Relaxed structures: V3Sb

In V3Sb, one Sb atom in 8 was replaced by As, Sn or Bi. All runs used one cell of 32 atoms, in which the atoms and the lattice relaxed.

V3Sb (Pm-3n), relaxed in r2SCAN+D3(BJ)+SOC:
{"group": "Pm-3n", "cell": {"a": 4.873}, "sites": [["Sb", "2a", 0, 0, 0], ["V", "6c", 0, 0.5, 0.25]]}

As substituting for Sb in V3Sb (Pm-3n), 1 in 8, relaxed in r2SCAN:
{"group": "Im-3", "cell": {"a": 9.763}, "sites": [["As", "2a", 0, 0, 0], ["Sb", "6b", 0, 0, 0.5], ["Sb", "8c", 0.25, 0.25, 0.25], ["V", "24g", 0, 0.244, 0.1221], ["V", "24g", 0, 0.25, 0.3757]]}

As substituting for Sb in V3Sb (Pm-3n), 1 in 8, relaxed in PBEsol:
{"group": "Im-3", "cell": {"a": 9.695}, "sites": [["As", "2a", 0, 0, 0], ["Sb", "6b", 0, 0, 0.5], ["Sb", "8c", 0.25, 0.25, 0.25], ["V", "24g", 0, 0.2439, 0.1223], ["V", "24g", 0, 0.2499, 0.3754]]}

As substituting for Sb in V3Sb (Pm-3n), 1 in 8, relaxed in r2SCAN+D3(BJ)+SOC:
{"group": "Im-3", "cell": {"a": 9.699}, "sites": [["As", "2a", 0, 0, 0], ["Sb", "6b", 0, 0, 0.5], ["Sb", "8c", 0.25, 0.25, 0.25], ["V", "24g", 0, 0.2441, 0.1221], ["V", "24g", 0, 0.25, 0.3758]]}

As substituting for Sb in V3Sb (Pm-3n), 1 in 8, relaxed in HSE06:
{"group": "Im-3", "cell": {"a": 9.704}, "sites": [["As", "2a", 0, 0, 0], ["Sb", "6b", 0, 0, 0.5], ["Sb", "8c", 0.25, 0.25, 0.25], ["V", "24g", 0, 0.2441, 0.1213], ["V", "24g", 0, 0.2499, 0.3766]]}

Sn substituting for Sb in V3Sb (Pm-3n), 1 in 8, relaxed in r2SCAN:
{"group": "Im-3", "cell": {"a": 9.817}, "sites": [["Sb", "6b", 0, 0, 0.5], ["Sb", "8c", 0.25, 0.25, 0.25], ["Sn", "2a", 0, 0, 0], ["V", "24g", 0, 0.25, 0.3737], ["V", "24g", 0, 0.2507, 0.1262]]}

Sn substituting for Sb in V3Sb (Pm-3n), 1 in 8, relaxed in PBEsol:
{"group": "Im-3", "cell": {"a": 9.749}, "sites": [["Sb", "6b", 0, 0, 0.5], ["Sb", "8c", 0.25, 0.25, 0.25], ["Sn", "2a", 0, 0, 0], ["V", "24g", 0, 0.25, 0.3739], ["V", "24g", 0, 0.2508, 0.1259]]}

Sn substituting for Sb in V3Sb (Pm-3n), 1 in 8, relaxed in r2SCAN+D3(BJ)+SOC:
{"group": "Im-3", "cell": {"a": 9.754}, "sites": [["Sb", "6b", 0, 0, 0.5], ["Sb", "8c", 0.25, 0.25, 0.25], ["Sn", "2a", 0, 0, 0], ["V", "24g", 0, 0.25, 0.3742], ["V", "24g", 0, 0.2507, 0.1256]]}

Sn substituting for Sb in V3Sb (Pm-3n), 1 in 8, relaxed in HSE06:
{"group": "Im-3", "cell": {"a": 9.759}, "sites": [["Sb", "6b", 0, 0, 0.5], ["Sb", "8c", 0.25, 0.25, 0.25], ["Sn", "2a", 0, 0, 0], ["V", "24g", 0, 0.2501, 0.374], ["V", "24g", 0, 0.2508, 0.1261]]}

Bi substituting for Sb in V3Sb (Pm-3n), 1 in 8, relaxed in r2SCAN:
{"group": "Im-3", "cell": {"a": 9.832}, "sites": [["Bi", "2a", 0, 0, 0], ["Sb", "6b", 0, 0, 0.5], ["Sb", "8c", 0.25, 0.25, 0.25], ["V", "24g", 0, 0.2502, 0.3739], ["V", "24g", 0, 0.2532, 0.1273]]}

Bi substituting for Sb in V3Sb (Pm-3n), 1 in 8, relaxed in PBEsol:
{"group": "Im-3", "cell": {"a": 9.764}, "sites": [["Bi", "2a", 0, 0, 0], ["Sb", "6b", 0, 0, 0.5], ["Sb", "8c", 0.25, 0.25, 0.25], ["V", "24g", 0, 0.2502, 0.3743], ["V", "24g", 0, 0.2532, 0.1268]]}

Bi substituting for Sb in V3Sb (Pm-3n), 1 in 8, relaxed in r2SCAN+D3(BJ)+SOC:
{"group": "Im-3", "cell": {"a": 9.767}, "sites": [["Bi", "2a", 0, 0, 0], ["Sb", "6b", 0, 0, 0.5], ["Sb", "8c", 0.25, 0.25, 0.25], ["V", "24g", 0, 0.2502, 0.3739], ["V", "24g", 0, 0.253, 0.1272]]}

Bi substituting for Sb in V3Sb (Pm-3n), 1 in 8, relaxed in HSE06:
{"group": "Im-3", "cell": {"a": 9.772}, "sites": [["Bi", "2a", 0, 0, 0], ["Sb", "6b", 0, 0, 0.5], ["Sb", "8c", 0.25, 0.25, 0.25], ["V", "24g", 0, 0.2503, 0.3732], ["V", "24g", 0, 0.2531, 0.1281]]}
